Relaxed structures: Ta7Mo

The outermost plane of Mo on both faces of a (100) film of Ta7Mo was replaced by Cr, Mn or W. The film has 32 atoms in its cell. They relaxed, at the in-plane lattice that an earlier step gave it.

A (100) film of Ta7Mo, about 9 Å thick ({110} on the underlying cubic axes), relaxed in PBEsol:
32
Lattice="13.0579 0 0 0 4.6061 0 0 0 19.9091" pbc="T T F"
Ta 6.529 2.303 6.511
Ta 1.568 0 6.603
Ta 4.928 0 6.612
Ta 8.13 0 6.612
Ta 11.489 0 6.603
Ta 3.295 2.303 6.605
Ta 9.763 2.303 6.605
Mo 0 2.303 6.662
Ta 0 0 8.828
Ta 3.232 0 8.794
Mo 6.529 0 8.772
Ta 9.826 0 8.794
Ta 1.609 2.303 8.818
Ta 4.926 2.303 8.784
Ta 8.132 2.303 8.784
Ta 11.449 2.303 8.818
Ta 1.603 0 11.125
Ta 4.92 0 11.091
Ta 8.138 0 11.091
Ta 11.455 0 11.125
Mo 0 2.303 11.137
Ta 3.297 2.303 11.115
Ta 6.529 2.303 11.081
Ta 9.76 2.303 11.115
Mo 6.529 0 13.248
Ta 3.234 0 13.304
Ta 9.824 0 13.304
Ta 1.601 2.303 13.297
Ta 4.961 2.303 13.306
Ta 8.097 2.303 13.306
Ta 11.457 2.303 13.297
Ta 0 0 13.398

A (100) film of Ta7Mo, about 9 Å thick ({110} on the underlying cubic axes), relaxed in r2SCAN:
32
Lattice="13.0579 0 0 0 4.6061 0 0 0 19.9091" pbc="T T F"
Ta 6.529 2.303 6.44
Ta 3.3 2.303 6.543
Ta 9.757 2.303 6.543
Ta 1.566 0 6.551
Ta 4.925 0 6.557
Ta 8.133 0 6.557
Ta 11.492 0 6.551
Mo 0 2.303 6.599
Ta 0 0 8.815
Ta 3.23 0 8.793
Mo 6.529 0 8.77
Ta 9.828 0 8.793
Ta 1.608 2.303 8.812
Ta 4.933 2.303 8.774
Ta 8.125 2.303 8.774
Ta 11.45 2.303 8.812
Ta 1.596 0 11.136
Ta 4.921 0 11.097
Ta 8.137 0 11.097
Ta 11.462 0 11.136
Mo 0 2.303 11.139
Ta 3.299 2.303 11.116
Ta 6.529 2.303 11.094
Ta 9.759 2.303 11.116
Mo 6.529 0 13.31
Ta 3.229 0 13.366
Ta 9.829 0 13.366
Ta 1.604 2.303 13.352
Ta 4.963 2.303 13.358
Ta 8.095 2.303 13.358
Ta 11.454 2.303 13.352
Ta 0 0 13.469

A (100) film of Ta7Mo, about 9 Å thick ({110} on the underlying cubic axes), with Cr for the outermost Mo, relaxed in PBEsol:
32
Lattice="13.0579 0 0 0 4.6061 0 0 0 19.8889" pbc="T T F"
Ta 6.529 2.303 6.508
Ta 1.517 0 6.61
Ta 4.919 0 6.601
Ta 8.139 0 6.601
Ta 11.54 0 6.61
Ta 3.245 2.303 6.624
Ta 9.813 2.303 6.624
Cr 0 2.303 6.866
Mo 6.529 0 8.744
Ta 0 0 8.84
Ta 3.225 0 8.773
Ta 9.833 0 8.773
Ta 1.597 2.303 8.822
Ta 4.921 2.303 8.758
Ta 8.137 2.303 8.758
Ta 11.461 2.303 8.822
Ta 6.529 2.303 11.049
Ta 1.608 0 11.131
Ta 4.932 0 11.067
Ta 8.126 0 11.067
Ta 11.45 0 11.131
Mo 0 2.303 11.145
Ta 3.304 2.303 11.116
Ta 9.754 2.303 11.116
Cr 6.529 0 13.023
Ta 3.284 0 13.265
Ta 9.774 0 13.265
Ta 1.61 2.303 13.288
Ta 5.012 2.303 13.279
Ta 8.046 2.303 13.279
Ta 11.448 2.303 13.288
Ta 0 0 13.381

A (100) film of Ta7Mo, about 9 Å thick ({110} on the underlying cubic axes), with Cr for the outermost Mo, relaxed in r2SCAN:
32
Lattice="13.0579 0 0 0 4.6061 0 0 0 19.8889" pbc="T T F"
Ta 6.529 2.303 6.447
Ta 1.508 0 6.559
Ta 4.92 0 6.55
Ta 8.138 0 6.55
Ta 11.55 0 6.559
Ta 3.248 2.303 6.582
Ta 9.81 2.303 6.582
Cr 0 2.303 6.827
Mo 6.529 0 8.737
Ta 4.927 2.303 8.744
Ta 8.131 2.303 8.744
Ta 0 0 8.826
Ta 3.221 0 8.757
Ta 9.837 0 8.757
Ta 1.593 2.303 8.811
Ta 11.464 2.303 8.811
Ta 1.602 0 11.145
Ta 4.935 0 11.078
Ta 8.122 0 11.078
Ta 11.456 0 11.145
Ta 3.308 2.303 11.131
Ta 6.529 2.303 11.063
Ta 9.75 2.303 11.131
Mo 0 2.303 11.152
Cr 6.529 0 13.062
Ta 3.281 0 13.306
Ta 9.777 0 13.306
Ta 1.609 2.303 13.339
Ta 5.021 2.303 13.33
Ta 8.037 2.303 13.33
Ta 11.449 2.303 13.339
Ta 0 0 13.442

A (100) film of Ta7Mo, about 9 Å thick ({110} on the underlying cubic axes), with Mn for the outermost Mo, relaxed in PBEsol:
32
Lattice="13.0579 0 0 0 4.6061 0 0 0 19.8889" pbc="T T F"
Ta 6.529 2.303 6.503
Ta 1.494 0 6.625
Ta 4.91 0 6.595
Ta 8.148 0 6.595
Ta 11.564 0 6.625
Ta 3.237 2.303 6.619
Ta 9.821 2.303 6.619
Mn 0 2.303 6.911
Mo 6.529 0 8.72
Ta 3.219 0 8.773
Ta 9.839 0 8.773
Ta 1.59 2.303 8.818
Ta 4.91 2.303 8.751
Ta 8.148 2.303 8.751
Ta 11.468 2.303 8.818
Ta 0 0 8.871
Ta 6.529 2.303 11.018
Ta 1.619 0 11.138
Ta 4.939 0 11.071
Ta 8.119 0 11.071
Ta 11.439 0 11.138
Ta 3.31 2.303 11.116
Ta 9.748 2.303 11.116
Mo 0 2.303 11.169
Mn 6.529 0 12.977
Ta 3.292 0 13.27
Ta 9.766 0 13.27
Ta 1.619 2.303 13.294
Ta 5.035 2.303 13.264
Ta 8.023 2.303 13.264
Ta 11.439 2.303 13.294
Ta 0 0 13.386

A (100) film of Ta7Mo, about 9 Å thick ({110} on the underlying cubic axes), with Mn for the outermost Mo, relaxed in r2SCAN:
32
Lattice="13.0579 0 0 0 4.6061 0 0 0 19.8889" pbc="T T F"
Ta 6.529 2.303 6.44
Ta 4.91 0 6.545
Ta 8.148 0 6.545
Ta 1.483 0 6.58
Ta 11.575 0 6.58
Ta 3.243 2.303 6.573
Ta 9.815 2.303 6.573
Mn 0 2.303 6.869
Mo 6.529 0 8.709
Ta 4.915 2.303 8.733
Ta 8.142 2.303 8.733
Ta 3.213 0 8.759
Ta 9.845 0 8.759
Ta 1.587 2.303 8.806
Ta 11.471 2.303 8.806
Ta 0 0 8.864
Ta 6.529 2.303 11.025
Ta 4.942 0 11.083
Ta 8.116 0 11.083
Ta 3.316 2.303 11.13
Ta 9.742 2.303 11.13
Ta 1.614 0 11.156
Ta 11.444 0 11.156
Mo 0 2.303 11.18
Mn 6.529 0 13.02
Ta 3.286 0 13.316
Ta 9.772 0 13.316
Ta 1.619 2.303 13.344
Ta 5.046 2.303 13.309
Ta 8.012 2.303 13.309
Ta 11.439 2.303 13.344
Ta 0 0 13.449

A (100) film of Ta7Mo, about 9 Å thick ({110} on the underlying cubic axes), with W for the outermost Mo, relaxed in PBEsol:
32
Lattice="13.0579 0 0 0 4.6061 0 0 0 19.8889" pbc="T T F"
Ta 6.529 2.303 6.493
Ta 1.569 0 6.571
Ta 4.928 0 6.6
Ta 8.13 0 6.6
Ta 11.489 0 6.571
Ta 3.27 2.303 6.592
Ta 9.788 2.303 6.592
W 0 2.303 6.669
Ta 0 0 8.815
Ta 3.229 0 8.78
Mo 6.529 0 8.764
Ta 9.829 0 8.78
Ta 1.611 2.303 8.825
Ta 4.928 2.303 8.768
Ta 8.13 2.303 8.768
Ta 11.447 2.303 8.825
Ta 1.601 0 11.121
Ta 4.918 0 11.064
Ta 8.14 0 11.064
Ta 11.457 0 11.121
Mo 0 2.303 11.125
Ta 3.3 2.303 11.109
Ta 6.529 2.303 11.074
Ta 9.758 2.303 11.109
W 6.529 0 13.22
Ta 3.259 0 13.297
Ta 9.799 0 13.297
Ta 1.601 2.303 13.289
Ta 4.96 2.303 13.318
Ta 8.098 2.303 13.318
Ta 11.456 2.303 13.289
Ta 0 0 13.395

A (100) film of Ta7Mo, about 9 Å thick ({110} on the underlying cubic axes), with W for the outermost Mo, relaxed in r2SCAN:
32
Lattice="13.0579 0 0 0 4.6061 0 0 0 19.8889" pbc="T T F"
Ta 6.529 2.303 6.429
Ta 1.566 0 6.519
Ta 4.924 0 6.545
Ta 8.134 0 6.545
Ta 11.491 0 6.519
Ta 3.274 2.303 6.534
Ta 9.784 2.303 6.534
W 0 2.303 6.622
Ta 0 0 8.801
Ta 3.227 0 8.778
Mo 6.529 0 8.76
Ta 9.831 0 8.778
Ta 1.61 2.303 8.82
Ta 4.933 2.303 8.757
Ta 8.125 2.303 8.757
Ta 11.448 2.303 8.82
Ta 1.596 0 11.132
Ta 4.919 0 11.068
Ta 8.139 0 11.068
Ta 11.462 0 11.132
Mo 0 2.303 11.129
Ta 3.302 2.303 11.11
Ta 6.529 2.303 11.088
Ta 9.756 2.303 11.11
W 6.529 0 13.267
Ta 1.605 2.303 13.344
Ta 11.453 2.303 13.344
Ta 3.255 0 13.355
Ta 9.803 0 13.355
Ta 4.963 2.303 13.37
Ta 8.095 2.303 13.37
Ta 0 0 13.46
